Relaxed structures: Ru3Pt5

Films of Ru3Pt5 with (110) faces were cut to different thicknesses. Each has the bulk's composition, and bare surfaces. Indices refer to the conventional cell of the ordered crystal (P4/mmm). On the cubic axes of the simpler crystal in which Ru and Pt aren't told apart, (110) is of the type {100}. The in-plane lattice was held at the bulk's, and all atoms relaxed.

Ru3Pt5 (P4/mmm), relaxed in PBEsol:
{"group": "P4/mmm", "cell": {"a": 2.711, "c": 15.636}, "sites": [["Pt", "1b", 0, 0, 0.5], ["Pt", "2g", 0, 0, 0.2553], ["Pt", "2h", 0.5, 0.5, 0.1207], ["Ru", "1a", 0, 0, 0], ["Ru", "2h", 0.5, 0.5, 0.376]]}

The (110) surface of Ru3Pt5 (P4/mmm), 3.8 Å film, relaxed in r2SCAN:
16
Lattice="15.7438 0 0 0 3.8514 0 0 0 14.9171" pbc="T T F"
Pt 1.94 0 6.488
Pt 13.804 0 6.488
Pt 3.9 1.926 6.472
Pt 7.872 1.926 6.526
Pt 11.844 1.926 6.472
Ru 5.846 0 6.742
Ru 9.898 0 6.742
Ru 0 1.926 6.729
Ru 0 0 8.188
Ru 5.846 1.926 8.175
Ru 9.898 1.926 8.175
Pt 3.9 0 8.445
Pt 7.872 0 8.391
Pt 11.844 0 8.445
Pt 1.94 1.926 8.429
Pt 13.804 1.926 8.429

The (110) surface of Ru3Pt5 (P4/mmm), 3.8 Å film, relaxed in PBEsol:
16
Lattice="15.6356 0 0 0 3.8342 0 0 0 14.9171" pbc="T T F"
Pt 1.936 0 6.502
Pt 13.699 0 6.502
Pt 3.89 1.917 6.489
Pt 7.818 1.917 6.539
Pt 11.745 1.917 6.489
Ru 5.819 0 6.716
Ru 9.817 0 6.716
Ru 0 1.917 6.72
Ru 0 0 8.197
Ru 5.819 1.917 8.201
Ru 9.817 1.917 8.201
Pt 3.89 0 8.428
Pt 7.818 0 8.379
Pt 11.745 0 8.428
Pt 1.936 1.917 8.415
Pt 13.699 1.917 8.415

The (110) surface of Ru3Pt5 (P4/mmm), 5.8 Å film, relaxed in r2SCAN:
24
Lattice="15.7438 0 0 0 3.8514 0 0 0 16.8343" pbc="T T F"
Pt 1.903 0 6.522
Pt 13.841 0 6.522
Pt 3.992 1.926 6.514
Pt 11.752 1.926 6.514
Ru 5.917 0 6.612
Ru 9.827 0 6.612
Ru 0 1.926 6.625
Pt 7.872 1.926 6.588
Ru 0 0 8.417
Pt 3.994 0 8.417
Pt 7.872 0 8.417
Pt 11.749 0 8.417
Pt 1.935 1.926 8.417
Ru 5.875 1.926 8.417
Ru 9.869 1.926 8.417
Pt 13.809 1.926 8.417
Ru 5.917 0 10.222
Ru 9.827 0 10.222
Ru 0 1.926 10.21
Pt 7.872 1.926 10.247
Pt 1.903 0 10.312
Pt 13.841 0 10.312
Pt 3.992 1.926 10.32
Pt 11.752 1.926 10.32

The (110) surface of Ru3Pt5 (P4/mmm), 5.8 Å film, relaxed in PBEsol:
24
Lattice="15.6356 0 0 0 3.8342 0 0 0 16.8343" pbc="T T F"
Pt 1.901 0 6.534
Pt 13.735 0 6.534
Pt 3.958 1.917 6.524
Pt 11.677 1.917 6.524
Ru 5.876 0 6.613
Ru 9.76 0 6.613
Ru 0 1.917 6.624
Pt 7.818 1.917 6.592
Ru 0 0 8.417
Pt 3.967 0 8.417
Pt 7.818 0 8.417
Pt 11.668 0 8.417
Pt 1.919 1.917 8.417
Ru 5.841 1.917 8.417
Ru 9.795 1.917 8.417
Pt 13.717 1.917 8.417
Ru 5.876 0 10.221
Ru 9.76 0 10.221
Ru 0 1.917 10.21
Pt 7.818 1.917 10.242
Pt 1.901 0 10.301
Pt 13.735 0 10.301
Pt 3.958 1.917 10.31
Pt 11.677 1.917 10.31

The (110) surface of Ru3Pt5 (P4/mmm), 7.7 Å film, relaxed in r2SCAN:
32
Lattice="15.7438 0 0 0 3.8514 0 0 0 18.7514" pbc="T T F"
Pt 1.963 0 6.509
Pt 13.781 0 6.509
Pt 3.966 1.926 6.515
Pt 7.872 1.926 6.534
Pt 11.778 1.926 6.515
Ru 5.915 0 6.608
Ru 9.829 0 6.608
Ru 0 1.926 6.6
Ru 0 0 8.204
Ru 5.904 1.926 8.263
Ru 9.84 1.926 8.263
Pt 4.037 0 8.431
Pt 7.872 0 8.446
Pt 11.707 0 8.431
Pt 1.88 1.926 8.439
Pt 13.863 1.926 8.439
Pt 1.88 0 10.312
Pt 13.863 0 10.312
Pt 4.037 1.926 10.32
Pt 7.872 1.926 10.305
Pt 11.707 1.926 10.32
Ru 5.904 0 10.488
Ru 9.84 0 10.488
Ru 0 1.926 10.548
Ru 5.915 1.926 12.143
Ru 9.829 1.926 12.143
Ru 0 0 12.151
Pt 3.966 0 12.237
Pt 7.872 0 12.217
Pt 11.778 0 12.237
Pt 1.963 1.926 12.243
Pt 13.781 1.926 12.243

The (110) surface of Ru3Pt5 (P4/mmm), 7.7 Å film, relaxed in PBEsol:
32
Lattice="15.6356 0 0 0 3.8342 0 0 0 18.7514" pbc="T T F"
Pt 1.943 0 6.526
Pt 13.692 0 6.526
Pt 3.941 1.917 6.529
Pt 11.694 1.917 6.529
Ru 5.876 0 6.615
Ru 9.76 0 6.615
Ru 0 1.917 6.61
Pt 7.818 1.917 6.556
Ru 0 0 8.251
Ru 5.861 1.917 8.295
Ru 9.774 1.917 8.295
Pt 4.001 0 8.431
Pt 7.818 0 8.446
Pt 11.635 0 8.431
Pt 1.872 1.917 8.439
Pt 13.763 1.917 8.439
Pt 1.872 0 10.313
Pt 13.763 0 10.313
Pt 4.001 1.917 10.32
Pt 7.818 1.917 10.305
Pt 11.635 1.917 10.32
Ru 5.861 0 10.456
Ru 9.774 0 10.456
Ru 0 1.917 10.5
Ru 0 0 12.141
Ru 5.876 1.917 12.136
Ru 9.76 1.917 12.136
Pt 3.941 0 12.222
Pt 7.818 0 12.196
Pt 11.694 0 12.222
Pt 1.943 1.917 12.225
Pt 13.692 1.917 12.225

The (110) surface of Ru3Pt5 (P4/mmm), 9.6 Å film, relaxed in r2SCAN:
40
Lattice="15.7438 0 0 0 3.8514 0 0 0 20.6686" pbc="T T F"
Pt 1.953 0 6.502
Pt 13.791 0 6.502
Pt 3.968 1.926 6.512
Pt 11.776 1.926 6.512
Ru 5.923 0 6.615
Ru 9.821 0 6.615
Ru 0 1.926 6.608
Pt 7.872 1.926 6.551
Ru 0 0 8.255
Ru 5.901 1.926 8.309
Ru 9.843 1.926 8.309
Pt 4.015 0 8.424
Pt 11.729 0 8.424
Pt 1.908 1.926 8.434
Pt 13.835 1.926 8.434
Pt 7.872 0 8.457
Pt 1.853 0 10.334
Ru 5.912 0 10.334
Ru 9.832 0 10.334
Pt 13.891 0 10.334
Ru 0 1.926 10.334
Pt 4.055 1.926 10.334
Pt 7.872 1.926 10.334
Pt 11.689 1.926 10.334
Pt 4.015 0 12.244
Pt 7.872 0 12.212
Pt 11.729 0 12.244
Pt 1.908 1.926 12.234
Pt 13.835 1.926 12.234
Ru 0 0 12.413
Ru 5.901 1.926 12.36
Ru 9.843 1.926 12.36
Ru 5.923 0 14.054
Ru 9.821 0 14.054
Ru 0 1.926 14.061
Pt 7.872 1.926 14.117
Pt 1.953 0 14.167
Pt 13.791 0 14.167
Pt 3.968 1.926 14.156
Pt 11.776 1.926 14.156

The (110) surface of Ru3Pt5 (P4/mmm), 9.6 Å film, relaxed in PBEsol:
40
Lattice="15.6356 0 0 0 3.8342 0 0 0 20.6686" pbc="T T F"
Pt 1.937 0 6.523
Pt 13.698 0 6.523
Pt 3.941 1.917 6.534
Pt 11.694 1.917 6.534
Ru 5.88 0 6.624
Ru 9.756 0 6.624
Ru 0 1.917 6.616
Pt 7.818 1.917 6.569
Ru 0 0 8.29
Ru 5.864 1.917 8.334
Ru 9.772 1.917 8.334
Pt 3.983 0 8.43
Pt 11.653 0 8.43
Pt 1.895 1.917 8.437
Pt 13.741 1.917 8.437
Pt 7.818 0 8.455
Pt 1.849 0 10.334
Ru 5.869 0 10.334
Ru 9.766 0 10.334
Pt 13.786 0 10.334
Ru 0 1.917 10.334
Pt 4.016 1.917 10.334
Pt 7.818 1.917 10.334
Pt 11.62 1.917 10.334
Pt 3.983 0 12.238
Pt 7.818 0 12.213
Pt 11.653 0 12.238
Pt 1.895 1.917 12.232
Pt 13.741 1.917 12.232
Ru 5.864 1.917 12.334
Ru 9.772 1.917 12.334
Ru 0 0 12.378
Ru 5.88 0 14.045
Ru 9.756 0 14.045
Pt 1.937 0 14.146
Pt 13.698 0 14.146
Ru 0 1.917 14.053
Pt 3.941 1.917 14.134
Pt 7.818 1.917 14.099
Pt 11.694 1.917 14.134
